Relaxed structures: Y5Ge3

In Y5Ge3, one Y atom in 20 (8-fold site) was replaced by K or Bi. All runs used one cell of 32 atoms, in which the atoms and the lattice relaxed.

Y5Ge3 (P63/mcm), relaxed in r2SCAN+D3(BJ):
{"group": "P6_3/mcm", "cell": {"a": 8.461, "c": 6.396}, "sites": [["Ge", "6g", 0, 0.3931, 0.75], ["Y", "4d", "1/3", "2/3", 0], ["Y", "6g", 0, 0.2428, 0.25]]}

Y5Ge3 (P63/mcm), relaxed in HISS:
{"group": "P6_3/mcm", "cell": {"a": 8.48, "c": 6.427}, "sites": [["Ge", "6g", 0, 0.3937, 0.75], ["Y", "4d", "1/3", "2/3", 0], ["Y", "6g", 0, 0.2426, 0.25]]}

K substituting for Y (8-fold site) in Y5Ge3 (P63/mcm), 1 in 20, relaxed in r2SCAN:
{"group": "P312", "cell": {"a": 8.522, "c": 12.972}, "sites": [["Ge", "6l", 0.0019, 0.3945, 0.3766], ["Ge", "6l", 0.3962, 0.0112, 0.8664], ["K", "1c", "1/3", "2/3", 0], ["Y", "1d", "1/3", "2/3", 0.5], ["Y", "1e", "2/3", "1/3", 0], ["Y", "1f", "2/3", "1/3", 0.5], ["Y", "2h", "1/3", "2/3", 0.2485], ["Y", "2i", "2/3", "1/3", 0.2536], ["Y", "6l", 0.0015, 0.2459, 0.1251], ["Y", "6l", 0.2435, 0.0007, 0.6251]]}

K substituting for Y (8-fold site) in Y5Ge3 (P63/mcm), 1 in 20, relaxed in PBEsol:
{"group": "P312", "cell": {"a": 8.45, "c": 12.74}, "sites": [["Ge", "6l", 0.0017, 0.3955, 0.3764], ["Ge", "6l", 0.3967, 0.011, 0.8664], ["K", "1c", "1/3", "2/3", 0], ["Y", "1d", "1/3", "2/3", 0.5], ["Y", "1e", "2/3", "1/3", 0], ["Y", "1f", "2/3", "1/3", 0.5], ["Y", "2h", "1/3", "2/3", 0.248], ["Y", "2i", "2/3", "1/3", 0.2536], ["Y", "6l", 0.0018, 0.2463, 0.1252], ["Y", "6l", 0.2431, 0.0005, 0.625]]}

K substituting for Y (8-fold site) in Y5Ge3 (P63/mcm), 1 in 20, relaxed in HSE06:
{"group": "P312", "cell": {"a": 8.521, "c": 12.944}, "sites": [["Ge", "6l", 0.0018, 0.3952, 0.3767], ["Ge", "6l", 0.3968, 0.011, 0.8665], ["K", "1c", "1/3", "2/3", 0], ["Y", "1d", "1/3", "2/3", 0.5], ["Y", "1e", "2/3", "1/3", 0], ["Y", "1f", "2/3", "1/3", 0.5], ["Y", "2h", "1/3", "2/3", 0.2484], ["Y", "2i", "2/3", "1/3", 0.2537], ["Y", "6l", 0.0009, 0.2448, 0.1251], ["Y", "6l", 0.2429, 0.0007, 0.625]]}

K substituting for Y (8-fold site) in Y5Ge3 (P63/mcm), 1 in 20, relaxed in HISS:
{"group": "P312", "cell": {"a": 8.506, "c": 12.937}, "sites": [["Ge", "6l", 0.0019, 0.3951, 0.3767], ["Ge", "6l", 0.3968, 0.0109, 0.8667], ["K", "1c", "1/3", "2/3", 0], ["Y", "1d", "1/3", "2/3", 0.5], ["Y", "1e", "2/3", "1/3", 0], ["Y", "1f", "2/3", "1/3", 0.5], ["Y", "2h", "1/3", "2/3", 0.2482], ["Y", "2i", "2/3", "1/3", 0.2537], ["Y", "6l", 0.0009, 0.2449, 0.1251], ["Y", "6l", 0.2432, 0.0007, 0.625]]}

Bi substituting for Y (8-fold site) in Y5Ge3 (P63/mcm), 1 in 20, relaxed in r2SCAN:
{"group": "P312", "cell": {"a": 8.549, "c": 12.745}, "sites": [["Bi", "1c", "1/3", "2/3", 0], ["Ge", "6l", 0.0021, 0.3942, 0.375], ["Ge", "6l", 0.3944, 0.0153, 0.8695], ["Y", "1d", "1/3", "2/3", 0.5], ["Y", "1e", "2/3", "1/3", 0], ["Y", "1f", "2/3", "1/3", 0.5], ["Y", "2h", "1/3", "2/3", 0.2421], ["Y", "2i", "2/3", "1/3", 0.2514], ["Y", "6l", 0.0005, 0.2442, 0.6275], ["Y", "6l", 0.005, 0.2507, 0.1208]]}

Bi substituting for Y (8-fold site) in Y5Ge3 (P63/mcm), 1 in 20, relaxed in PBEsol:
{"group": "P312", "cell": {"a": 8.467, "c": 12.534}, "sites": [["Bi", "1c", "1/3", "2/3", 0], ["Ge", "6l", 0.0017, 0.395, 0.3748], ["Ge", "6l", 0.3954, 0.0134, 0.8699], ["Y", "1d", "1/3", "2/3", 0.5], ["Y", "1e", "2/3", "1/3", 0], ["Y", "1f", "2/3", "1/3", 0.5], ["Y", "2h", "1/3", "2/3", 0.2436], ["Y", "2i", "2/3", "1/3", 0.252], ["Y", "6l", 0.0007, 0.2441, 0.627], ["Y", "6l", 0.0043, 0.2494, 0.1213]]}

Bi substituting for Y (8-fold site) in Y5Ge3 (P63/mcm), 1 in 20, relaxed in r2SCAN+D3(BJ):
{"group": "P312", "cell": {"a": 8.51, "c": 12.653}, "sites": [["Bi", "1c", "1/3", "2/3", 0], ["Ge", "6l", 0.0021, 0.3943, 0.375], ["Ge", "6l", 0.3945, 0.0149, 0.8697], ["Y", "1d", "1/3", "2/3", 0.5], ["Y", "1e", "2/3", "1/3", 0], ["Y", "1f", "2/3", "1/3", 0.5], ["Y", "2h", "1/3", "2/3", 0.2424], ["Y", "2i", "2/3", "1/3", 0.2515], ["Y", "6l", 0.0005, 0.244, 0.6274], ["Y", "6l", 0.0049, 0.2503, 0.1209]]}

Bi substituting for Y (8-fold site) in Y5Ge3 (P63/mcm), 1 in 20, relaxed in HSE06:
{"group": "P312", "cell": {"a": 8.542, "c": 12.721}, "sites": [["Bi", "1c", "1/3", "2/3", 0], ["Ge", "6l", 0.0019, 0.3952, 0.3748], ["Ge", "6l", 0.3955, 0.0143, 0.8701], ["Y", "1d", "1/3", "2/3", 0.5], ["Y", "1e", "2/3", "1/3", 0], ["Y", "1f", "2/3", "1/3", 0.5], ["Y", "2h", "1/3", "2/3", 0.2415], ["Y", "2i", "2/3", "1/3", 0.2509], ["Y", "6l", 0.0006, 0.2436, 0.6276], ["Y", "6l", 0.0039, 0.2489, 0.1209]]}

Bi substituting for Y (8-fold site) in Y5Ge3 (P63/mcm), 1 in 20, relaxed in HISS:
{"group": "P312", "cell": {"a": 8.53, "c": 12.715}, "sites": [["Bi", "1c", "1/3", "2/3", 0], ["Ge", "6l", 0.0021, 0.3953, 0.3749], ["Ge", "6l", 0.3954, 0.0151, 0.8698], ["Y", "1d", "1/3", "2/3", 0.5], ["Y", "1e", "2/3", "1/3", 0], ["Y", "1f", "2/3", "1/3", 0.5], ["Y", "2h", "1/3", "2/3", 0.2404], ["Y", "2i", "2/3", "1/3", 0.2504], ["Y", "6l", 0.0005, 0.2437, 0.6279], ["Y", "6l", 0.0041, 0.2495, 0.1206]]}
